Orthorhombic LaYFe2Ge2Si4 from first principles

LaYFe2Ge2Si4 was modelled from LaRuGeSi2 (I4mm) by replacing 50% of the La by Y in an ordered pattern, then replacing Ru by Fe.

Structure relaxed by r2SCAN in a DFT program. Relaxed separately: the hybrid HSE06, PBEsol and the machine-learned potential SevenNet-l3i5.

Computing times, on virtual CPUs of a shared AMD EPYC server
Method | k-points | One run
r2SCAN | 7×7×6 | 2.1 min on 1 CPU
PBEsol | 7×7×6 | 68 s on 1 CPU
r2SCAN (second run) | 7×7×6 | 91 s on 1 CPU
HSE06 | 7×7×6 | 3.4 min on 8 CPUs
SevenNet-l3i5 | n/a | under 1 s on 1 CPU
One run is the wall time to compute the 10-atom cell from scratch, at fixed geometry with those k-points, plus any analysis of its bands, orbitals and charges, which differs between methods.

The properties listed below are for a state with no moment on Fe. HSE06 tends to make a metal's bands too wide and its moments too large, so a GGA is often nearer to measurement. The density of states is a broadened average over interpolated bands, and can be 20% or more from the value at the Fermi level itself.

The crystal is orthorhombic (Amm2). Its primitive cell in POSCAR format:
LaYFe2Ge2Si4
1.0
-2.0654 -2.0654 -4.9424
2.0654 2.0654 -4.9424
4.1361 -4.1361 0
Si Ge Fe Y La
4 2 2 1 1
Direct
0.4989 0.0098 0.7558
0.0098 0.4989 0.2442
0.0098 0.4989 0.7558
0.4989 0.0098 0.2442
0.4353 0.4353 0
0.9342 0.9342 0.5
0.1647 0.1647 0.5
0.6664 0.6664 0
0.9948 0.9948 0
0.5014 0.5014 0.5

Property | r2SCAN | HSE06 | PBEsol | SevenNet-l3i5
Formation energy (eV/atom) | −0.454 | −0.311 | −0.657 | −0.577
Volume per atom (Å³) | 16.89 | 16.62 | 16.53 | 17.06
Bulk modulus (GPa) | n/a | n/a | 121 | 114
Density of states at E_F (states/eV per atom) | 0.41 | 0.30 | 0.42 | n/a
Shear modulus (GPa) | n/a | n/a | 69 | 34
Debye temperature from elasticity (K) | n/a | n/a | 439 | 313
Highest phonon at Γ (cm⁻¹) | 415 | 428 | 429 | 441

It has no band gap in r2SCAN. It has none in HSE06 either.

At 0 K, r2SCAN finds no imaginary vibration at the zone centre.